Crystal record: Cu2ZnGeSeS2Te (Cm)

This crystal was built from Cu2ZnGeS3Te (Cm) by replacing 33.3% of the S by Se in an ordered pattern.

How was it computed?
Our DFT code relaxed the cell in r2SCAN, with our DFT code's soft PAW datasets, plane waves to 500 eV, Gaussian smearing of 0.1 eV. That geometry also served for the hybrid HSE06 (VASP). A copy was also relaxed with PBEsol (our DFT code).

Computing times, on virtual CPUs of a shared AMD EPYC server
Method | k-points | One run
r2SCAN (our DFT code) | 7×7×7 | 4.4 min on 1 CPU
PBEsol (our DFT code) | 7×7×7 | 2.1 min on 1 CPU
SCAN (VASP) | 7×7×7 | not given
HSE06 (VASP) | 6×6×6 | not given
r2SCAN0 (VASP) | 3×3×3 | not given
One run is the wall time to compute the 8-atom cell from scratch, at fixed geometry with those k-points, plus any analysis of its bands, orbitals and charges, which differs between methods. HSE06 (VASP) takes its exact exchange from every second k-point along each axis. Semilocal runs correct the energies, forces and stresses of r2SCAN0 (VASP) for a coarse k-mesh, and a single run's time leaves them out.

Spin-orbit coupling is left out of the properties listed below, though the crystal holds Te. The formation energy's elemental references include the S8 molecule.

Where are the atoms?
The crystal is monoclinic (Cm). Its primitive cell in POSCAR format:
Cu2ZnGeSeS2Te
1.0
2.2748 -3.8772 3.2358
2.2748 3.8772 3.2358
-6.8019 0 -0.0041
Se S Cu Zn Ge Te
1 2 2 1 1 1
Direct
0.8608 0.8608 0.723
0.096 0.6172 0.2154
0.6172 0.096 0.2154
0.7702 0.2414 0.0113
0.2414 0.7702 0.0113
0.4814 0.4814 0.4473
0.9713 0.9713 0.4619
0.3677 0.3677 0.7394

What does the calculation predict?
Band gap (eV): r2SCAN gives 0.26, HSE06 gives 0.91, PBEsol gives 0.00
Formation energy (eV/atom): r2SCAN gives −0.417, PBEsol gives −0.330
Volume per atom (Å³): r2SCAN gives 21.32, PBEsol gives 20.89

The r2SCAN gap is so narrow that the bands may be crossed or inverted. r2SCAN0 typically makes a semiconductor's gap 0.7 eV too wide. The hybrid r2SCAN0 in the program VASP disagrees on the band gap, giving 1.90 eV. GAM in the program VASP disagrees on the volume per atom, giving 23.27 Å³.

What is known of its stability?
At 0 K, r2SCAN finds no imaginary vibration at the zone centre. Its r2SCAN energy of mixing from Cu2ZnGeS3Te and Cu2ZnGeSe3Te in the Cm structure is +9 meV/atom.